Computed properties of Pb6CdSnTe8 (P2/m)

This crystal was modelled from Pb6CdSnS8 (P2/m; itself made from PbS by substitution) by replacing S by Te.

Method
Structure relaxed by r2SCAN in the program VASP. Also run on that structure: the hybrid HSE06 (VASP). Relaxed separately: PBEsol (VASP).

Computing times, on virtual CPUs of a shared AMD EPYC server
Method | k-points | One run
r2SCAN (VASP) | 3×6×2 | not given
r2SCAN (GPAW) | 3×6×2 | 19 min on 8 CPUs
PBEsol (VASP) | 3×6×2 | not given
TPSS (VASP) | 3×6×2 | not given
HSE06 (VASP) | 2×3×1 | not given
HSEsol (VASP) | 2×3×1 | not given
One run is the wall time to compute the 16-atom cell from scratch, at fixed geometry with those k-points, plus any analysis of its bands, orbitals and charges, which differs between methods.

Spin-orbit coupling is left out of the properties listed below, though the crystal holds Pb and Te.

Structure
{"space_group": "P2/m (No. 10)", "abc_angstrom": [7.919, 4.566, 15.136], "angles": [90, 100.03, 90], "sites": [["Te", "2m", 0.3851, 0, 0.115], ["Te", "2n", 0.6194, 0.5, 0.3777], ["Te", "2m", 0.1315, 0, 0.3737], ["Te", "2n", 0.8618, 0.5, 0.1216], ["Cd", "1e", 0.5, 0.5, 0], ["Sn", "1g", 0.5, 0, 0.5], ["Pb", "1a", 0, 0, 0], ["Pb", "2n", 0.2501, 0.5, 0.2447], ["Pb", "2m", 0.7482, 0, 0.25], ["Pb", "1f", 0, 0.5, 0.5]]}

Stability
At 0 K, the machine-learned potential SevenNet-0 finds no imaginary vibration in a supercell of 64 atoms.

Properties
Method | Band gap (eV) | Formation energy (eV/atom) | Volume per atom (Å³) | Harmonic-mean electron mass (m_e)
r2SCAN | 0.46 | −0.461 | 33.68 | 0.160
HSE06 | 0.68 | n/a | n/a | n/a
PBEsol | 0.20 | −0.344 | 32.30 | n/a

In r2SCAN the gap is indirect; the valence edge is mainly Te p and Pb s; the conduction edge is mainly Pb p and Cd s.